Relaxed structures: CSiO4

In CSiO4, one C atom in 4 was replaced by Al or Ga. All runs used one cell of 24 atoms, in which the atoms and the lattice relaxed.

Al substituting for C in CSiO4 (P21), 1 in 4, spin-polarized, relaxed in r2SCAN (VASP):
24
Lattice="4.6016 4.6339 0.0085 -4.622 4.6554 -0.0379 0.0219 4.6235 6.3072" pbc="T T T"
O -0.076 0.854 0.205
O -0.015 5.14 0.514
C -0.295 3.697 0.649
Al -0.254 8.461 0.667
O -1.655 3.585 0.809
O 2.722 3.647 1.118
O 0.265 3.306 1.83
O 0.72 8.119 2.031
Si -2.799 7.839 2.283
Si 2.251 7.833 2.296
O -2.569 6.311 2.741
O 2.568 6.298 2.679
O 2.791 8.661 3.588
O -2.622 8.671 3.666
Si -1.977 5.557 4.028
Si -2.063 10.133 4.026
O -0.49 6.134 4.384
O -0.516 9.976 4.558
O 1.649 6.155 5.219
O 1.616 10.321 5.331
C 0.297 6.281 5.531
C 0.254 10.476 5.575
O 0.202 7.721 5.825
O 0.015 11.779 5.779

Ga substituting for C in CSiO4 (P21), 1 in 4, spin-polarized, relaxed in r2SCAN (VASP):
24
Lattice="4.6498 4.7264 0.0199 -4.5589 4.6369 -0.0803 0.1148 4.6402 6.2797" pbc="T T T"
O -0.141 1.017 0.286
O -0.03 5.203 0.478
C -0.269 3.751 0.626
Ga -0.095 8.612 0.684
O -1.622 3.575 0.8
O 2.736 3.604 1.003
O 0.315 3.382 1.808
O 0.832 8.184 2.137
Si -2.685 7.839 2.185
Si 2.388 7.912 2.308
O -2.484 6.318 2.699
O 2.69 6.375 2.688
O -2.44 8.691 3.546
O 2.958 8.759 3.581
Si -1.86 5.572 3.972
Si -1.923 10.15 3.961
O -0.408 6.176 4.373
O -0.376 10.008 4.506
O 1.722 6.133 5.219
O 1.761 10.342 5.306
C 0.379 6.369 5.524
C 0.38 10.44 5.543
O 0.298 11.833 5.628
O 0.344 7.798 5.771
